Relaxed structures: Na3TeF

A uniaxial stress strained Na3TeF along [111]. Positive strain is tensile. Indices refer to the conventional cell of the ordered crystal (Pm-3m). The atoms and the rest of the lattice relaxed, so that the only stress is the imposed one.

Na3TeF (Pm-3m), +1.2% uniaxial strain along [111], relaxed in r2SCAN (our DFT code):
{"group": "R-3m", "cell": {"a": 6.584, "c": 8.182}, "sites": [["F", "3b", 0, 0, 0.5], ["Na", "9e", 0, 0.5, 0], ["Te", "3a", 0, 0, 0]]}

Na3TeF (Pm-3m), +1.2% uniaxial strain along [111], relaxed in PBEsol (our DFT code):
{"group": "R-3m", "cell": {"a": 6.582, "c": 8.179}, "sites": [["F", "3b", 0, 0, 0.5], ["Na", "9e", 0, 0.5, 0], ["Te", "3a", 0, 0, 0]]}

Na3TeF (Pm-3m), +1.2% uniaxial strain along [111], relaxed in r2SCAN+D4 (our DFT code):
{"group": "R-3m", "cell": {"a": 6.565, "c": 8.157}, "sites": [["F", "3b", 0, 0, 0.5], ["Na", "9e", 0, 0.5, 0], ["Te", "3a", 0, 0, 0]]}

Na3TeF (Pm-3m), +2.4% uniaxial strain along [111], relaxed in r2SCAN (our DFT code):
{"group": "R-3m", "cell": {"a": 6.569, "c": 8.279}, "sites": [["F", "3b", 0, 0, 0.5], ["Na", "9e", 0, 0.5, 0], ["Te", "3a", 0, 0, 0]]}

Na3TeF (Pm-3m), +2.4% uniaxial strain along [111], relaxed in PBEsol (our DFT code):
{"group": "R-3m", "cell": {"a": 6.566, "c": 8.276}, "sites": [["F", "3b", 0, 0, 0.5], ["Na", "9e", 0, 0.5, 0], ["Te", "3a", 0, 0, 0]]}

Na3TeF (Pm-3m), +2.4% uniaxial strain along [111], relaxed in r2SCAN+D4 (our DFT code):
{"group": "R-3m", "cell": {"a": 6.549, "c": 8.254}, "sites": [["F", "3b", 0, 0, 0.5], ["Na", "9e", 0, 0.5, 0], ["Te", "3a", 0, 0, 0]]}

Na3TeF (Pm-3m), +3.6% uniaxial strain along [111], relaxed in r2SCAN (our DFT code):
{"group": "R-3m", "cell": {"a": 6.554, "c": 8.376}, "sites": [["F", "3b", 0, 0, 0.5], ["Na", "9e", 0, 0.5, 0], ["Te", "3a", 0, 0, 0]]}

Na3TeF (Pm-3m), +3.6% uniaxial strain along [111], relaxed in PBEsol (our DFT code):
{"group": "R-3m", "cell": {"a": 6.55, "c": 8.373}, "sites": [["F", "3b", 0, 0, 0.5], ["Na", "9e", 0, 0.5, 0], ["Te", "3a", 0, 0, 0]]}

Na3TeF (Pm-3m), +3.6% uniaxial strain along [111], relaxed in LDA (VASP):
{"group": "R-3m", "cell": {"a": 6.413, "c": 8.202}, "sites": [["F", "3b", 0, 0, 0.5], ["Na", "9e", 0, 0.5, 0], ["Te", "3a", 0, 0, 0]]}

Na3TeF (Pm-3m), +3.6% uniaxial strain along [111], relaxed in r2SCAN+D4 (our DFT code):
{"group": "R-3m", "cell": {"a": 6.535, "c": 8.351}, "sites": [["F", "3b", 0, 0, 0.5], ["Na", "9e", 0, 0.5, 0], ["Te", "3a", 0, 0, 0]]}

Na3TeF (Pm-3m), +3.6% uniaxial strain along [111], other dimensions held, relaxed in r2SCAN (our DFT code):
{"group": "R-3m", "cell": {"a": 6.601, "c": 8.376}, "sites": [["F", "3b", 0, 0, 0.5], ["Na", "9e", 0, 0.5, 0], ["Te", "3a", 0, 0, 0]]}

Na3TeF (Pm-3m), +3.6% uniaxial strain along [111], other dimensions held, relaxed in PBEsol (our DFT code):
{"group": "R-3m", "cell": {"a": 6.599, "c": 8.373}, "sites": [["F", "3b", 0, 0, 0.5], ["Na", "9e", 0, 0.5, 0], ["Te", "3a", 0, 0, 0]]}

Na3TeF (Pm-3m), +3.6% uniaxial strain along [111], other dimensions held, relaxed in r2SCAN+D4 (our DFT code):
{"group": "R-3m", "cell": {"a": 6.582, "c": 8.351}, "sites": [["F", "3b", 0, 0, 0.5], ["Na", "9e", 0, 0.5, 0], ["Te", "3a", 0, 0, 0]]}
